Relaxed structures: NaI

In NaI, every Na atom was replaced by K or Cs. Each began in the structure of NaI, and the atoms and the lattice relaxed within its symmetry.

KI (Fm-3m), relaxed in r2SCAN (GPAW):
{"group": "Fm-3m", "cell": {"a": 7.073}, "sites": [["I", "4b", 0, 0, 0.5], ["K", "4a", 0, 0, 0]]}
